Relaxed structures: Ba2SrZn

In Ba2SrZn, every Zn atom was replaced by Ag or In. Each began in the structure of Ba2SrZn, and the atoms and the lattice relaxed within its symmetry.

Ba2SrZn (P4mm), relaxed in vdW-DF3-opt2 (Quantum ESPRESSO):
{"group": "P4mm", "cell": {"a": 4.044, "c": 10.528}, "sites": [["Ba", "1a", 0, 0, 0.0005], ["Ba", "1b", 0.5, 0.5, 0.3341], ["Sr", "1a", 0, 0, 0.6477], ["Zn", "1b", 0.5, 0.5, 0.8127]]}

Ba2SrZn (P4mm), relaxed in HSE06 (our DFT code):
{"group": "P4mm", "cell": {"a": 4.16, "c": 11.11}, "sites": [["Ba", "1a", 0, 0, 0.9951], ["Ba", "1b", 0.5, 0.5, 0.3353], ["Sr", "1a", 0, 0, 0.6505], ["Zn", "1b", 0.5, 0.5, 0.8141]]}

Ba2SrZn (P4mm), relaxed in HSEsol+SOC (our DFT code):
{"group": "P4mm", "cell": {"a": 4.079, "c": 10.895}, "sites": [["Ba", "1a", 0, 0, 0.995], ["Ba", "1b", 0.5, 0.5, 0.3348], ["Sr", "1a", 0, 0, 0.6515], ["Zn", "1b", 0.5, 0.5, 0.8138]]}

Ba2SrAg (P4mm), relaxed in vdW-DF3-opt2 (Quantum ESPRESSO):
{"group": "P4mm", "cell": {"a": 4.048, "c": 10.524}, "sites": [["Ag", "1b", 0.5, 0.5, 0.813], ["Ba", "1a", 0, 0, 0.0022], ["Ba", "1b", 0.5, 0.5, 0.3332], ["Sr", "1a", 0, 0, 0.6465]]}

Ba2SrAg (P4mm), relaxed in r2SCAN (our DFT code):
{"group": "P4mm", "cell": {"a": 4.102, "c": 11.026}, "sites": [["Ag", "1b", 0.5, 0.5, 0.8127], ["Ba", "1a", 0, 0, 0.9965], ["Ba", "1b", 0.5, 0.5, 0.3344], ["Sr", "1a", 0, 0, 0.6514]]}

Ba2SrAg (P4mm), relaxed in HSE06 (our DFT code):
{"group": "P4mm", "cell": {"a": 4.19, "c": 10.858}, "sites": [["Ag", "1b", 0.5, 0.5, 0.8123], ["Ba", "1a", 0, 0, 0.0003], ["Ba", "1b", 0.5, 0.5, 0.3346], ["Sr", "1a", 0, 0, 0.6478]]}

Ba2SrAg (P4mm), relaxed in HSEsol+SOC (our DFT code):
{"group": "P4mm", "cell": {"a": 4.094, "c": 10.679}, "sites": [["Ag", "1b", 0.5, 0.5, 0.8129], ["Ba", "1a", 0, 0, 0.9994], ["Ba", "1b", 0.5, 0.5, 0.3338], ["Sr", "1a", 0, 0, 0.6489]]}

Ba2SrIn (P4mm), relaxed in vdW-DF3-opt2 (Quantum ESPRESSO):
{"group": "P4mm", "cell": {"a": 4.182, "c": 10.515}, "sites": [["Ba", "1a", 0, 0, 0.0067], ["Ba", "1b", 0.5, 0.5, 0.3369], ["In", "1b", 0.5, 0.5, 0.81], ["Sr", "1a", 0, 0, 0.6414]]}

Ba2SrIn (P4mm), relaxed in r2SCAN (our DFT code):
{"group": "P4mm", "cell": {"a": 4.241, "c": 11.067}, "sites": [["Ba", "1a", 0, 0, 0.9985], ["Ba", "1b", 0.5, 0.5, 0.3397], ["In", "1b", 0.5, 0.5, 0.8089], ["Sr", "1a", 0, 0, 0.648]]}

Ba2SrIn (P4mm), relaxed in HSEsol+SOC (our DFT code):
{"group": "P4mm", "cell": {"a": 4.151, "c": 11.093}, "sites": [["Ba", "1a", 0, 0, 0.0033], ["Ba", "1b", 0.5, 0.5, 0.3376], ["In", "1b", 0.5, 0.5, 0.8103], ["Sr", "1a", 0, 0, 0.6438]]}

Ba2SrAg (P4mm), held on the lattice of Ba2SrZn, relaxed in PBEsol (our DFT code):
{"group": "P4mm", "cell": {"a": 4.027, "c": 10.502}, "sites": [["Ag", "1b", 0.5, 0.5, 0.8141], ["Ba", "1a", 0, 0, 0.001], ["Ba", "1b", 0.5, 0.5, 0.3326], ["Sr", "1a", 0, 0, 0.6474]]}

Ba2SrAg (P4mm), held on the lattice of Ba2SrZn, relaxed in vdW-DF3-opt2 (Quantum ESPRESSO):
{"group": "P4mm", "cell": {"a": 4.044, "c": 10.527}, "sites": [["Ag", "1b", 0.5, 0.5, 0.813], ["Ba", "1a", 0, 0, 0.0023], ["Ba", "1b", 0.5, 0.5, 0.3332], ["Sr", "1a", 0, 0, 0.6465]]}

Ba2SrAg (P4mm), held on the lattice of Ba2SrZn, relaxed in r2SCAN (our DFT code):
{"group": "P4mm", "cell": {"a": 4.105, "c": 11.076}, "sites": [["Ag", "1b", 0.5, 0.5, 0.8128], ["Ba", "1a", 0, 0, 0.9961], ["Ba", "1b", 0.5, 0.5, 0.3344], ["Sr", "1a", 0, 0, 0.6517]]}

Ba2SrAg (P4mm), held on the lattice of Ba2SrZn, relaxed in HSE06 (our DFT code):
{"group": "P4mm", "cell": {"a": 4.16, "c": 11.112}, "sites": [["Ag", "1b", 0.5, 0.5, 0.813], ["Ba", "1a", 0, 0, 0.9985], ["Ba", "1b", 0.5, 0.5, 0.3342], ["Sr", "1a", 0, 0, 0.6493]]}

Ba2SrAg (P4mm), held on the lattice of Ba2SrZn, relaxed in HSEsol+SOC (our DFT code):
{"group": "P4mm", "cell": {"a": 4.079, "c": 10.894}, "sites": [["Ag", "1b", 0.5, 0.5, 0.8134], ["Ba", "1a", 0, 0, 0.9978], ["Ba", "1b", 0.5, 0.5, 0.3336], ["Sr", "1a", 0, 0, 0.6502]]}
